Relaxed structures: Ge2STe

One point defect at a time was put into Ge2STe: S vacancy; Te-on-Ge antisite (6-fold site); Ge-on-Te antisite. The perfect cell has 28 atoms. Its lattice was held, and the atoms relaxed.

Ge2STe (R3m), relaxed in rev-vdW-DF2 (VASP):
{"group": "R3m", "cell": {"a": 4.016, "c": 20.491}, "sites": [["Ge", "3a", 0, 0, 0.0106], ["Ge", "3a", 0, 0, 0.494], ["S", "3a", 0, 0, 0.7356], ["Te", "3a", 0, 0, 0.2387]]}

A neutral S vacancy in Ge2STe (R3m), 28-atom cell, relaxed in rev-vdW-DF2 (VASP):
{"group": "R3", "cell": {"a": 10.625, "c": 20.491}, "sites": [["Ge", "3a", 0, 0, 0.3525], ["Ge", "3a", 0, 0, 0.8672], ["Ge", "9b", 0.0436, 0.8045, 0.537], ["Ge", "9b", 0.0505, 0.8117, 0.0182], ["Ge", "9b", 0.1396, 0.4262, 0.8676], ["Ge", "9b", 0.1463, 0.4358, 0.3485], ["S", "9b", 0.0464, 0.8074, 0.2586], ["S", "9b", 0.1452, 0.4296, 0.5923], ["Te", "3a", 0, 0, 0.0964], ["Te", "9b", 0.0435, 0.8049, 0.7642], ["Te", "9b", 0.1391, 0.4288, 0.0951]]}

A neutral Te-on-Ge antisite (6-fold site) in Ge2STe (R3m), 28-atom cell, relaxed in rev-vdW-DF2 (VASP):
{"group": "R3", "cell": {"a": 10.625, "c": 20.491}, "sites": [["Ge", "3a", 0, 0, 0.4372], ["Ge", "9b", 0.0429, 0.8078, 0.5896], ["Ge", "9b", 0.047, 0.8158, 0.1039], ["Ge", "9b", 0.1233, 0.4243, 0.4413], ["Ge", "9b", 0.1484, 0.4333, 0.9216], ["S", "3a", 0, 0, 0.1662], ["S", "9b", 0.0621, 0.5971, 0.4974], ["S", "9b", 0.1425, 0.4213, 0.1632], ["Te", "3a", 0, 0, "2/3"], ["Te", "3a", 0, 0, 0.9146], ["Te", "9b", 0.0448, 0.8067, 0.3358], ["Te", "9b", 0.1321, 0.4131, 0.6701]]}

A neutral Ge-on-Te antisite in Ge2STe (R3m), 28-atom cell, relaxed in rev-vdW-DF2 (VASP):
{"group": "R3", "cell": {"a": 10.625, "c": 20.491}, "sites": [["Ge", "3a", 0, 0, 0.0127], ["Ge", "3a", 0, 0, 0.2448], ["Ge", "3a", 0, 0, 0.493], ["Ge", "9b", 0.0407, 0.8245, 0.1703], ["Ge", "9b", 0.0528, 0.8088, 0.6775], ["Ge", "9b", 0.1394, 0.4268, 0.4914], ["Ge", "9b", 0.1582, 0.4504, 0.0058], ["S", "3a", 0, 0, 0.7339], ["S", "9b", 0.0443, 0.8132, 0.402], ["S", "9b", 0.1479, 0.4291, 0.7356], ["Te", "9b", 0.0462, 0.8097, 0.903], ["Te", "9b", 0.1424, 0.4282, 0.2372]]}
